Relaxed structures: TiRhCoIn

In TiRhCoIn, one Co atom in 8 was replaced by Mn or Ni. All runs used one cell of 32 atoms, in which the atoms and the lattice relaxed.

Mn substituting for Co in TiRhCoIn (I-4m2), 1 in 8, spin-polarized, relaxed in PBEsol:
{"group": "I-4m2", "cell": {"a": 8.687, "c": 12.279}, "sites": [["Co", "2b", 0, 0, 0.5], ["Co", "4f", 0, 0.5, 0.0003], ["Co", "8h", 0.2495, 0.2505, 0.25], ["In", "8i", 0, 0.2508, 0.6255], ["In", "8i", 0, 0.2508, 0.1254], ["Mn", "2a", 0, 0, 0], ["Rh", "2c", 0, 0.5, 0.25], ["Rh", "2d", 0, 0.5, 0.75], ["Rh", "4e", 0, 0, 0.2503], ["Rh", "8g", 0.2497, 0.2497, 0.5], ["Ti", "8i", 0, 0.2472, 0.8762], ["Ti", "8i", 0, 0.2495, 0.3752]]}

Ni substituting for Co in TiRhCoIn (I-4m2), 1 in 8, spin-polarized, relaxed in PBEsol:
{"group": "I-4m2", "cell": {"a": 8.698, "c": 12.273}, "sites": [["Co", "2b", 0, 0, 0.5], ["Co", "4f", 0, 0.5, 0.0002], ["Co", "8h", 0.2498, 0.2502, 0.25], ["In", "8i", 0, 0.2494, 0.1247], ["In", "8i", 0, 0.2497, 0.6249], ["Ni", "2a", 0, 0, 0], ["Rh", "2c", 0, 0.5, 0.25], ["Rh", "2d", 0, 0.5, 0.75], ["Rh", "4e", 0, 0, 0.2505], ["Rh", "8g", 0.2494, 0.2494, 0.5], ["Ti", "8i", 0, 0.2492, 0.3753], ["Ti", "8i", 0, 0.2509, 0.8744]]}
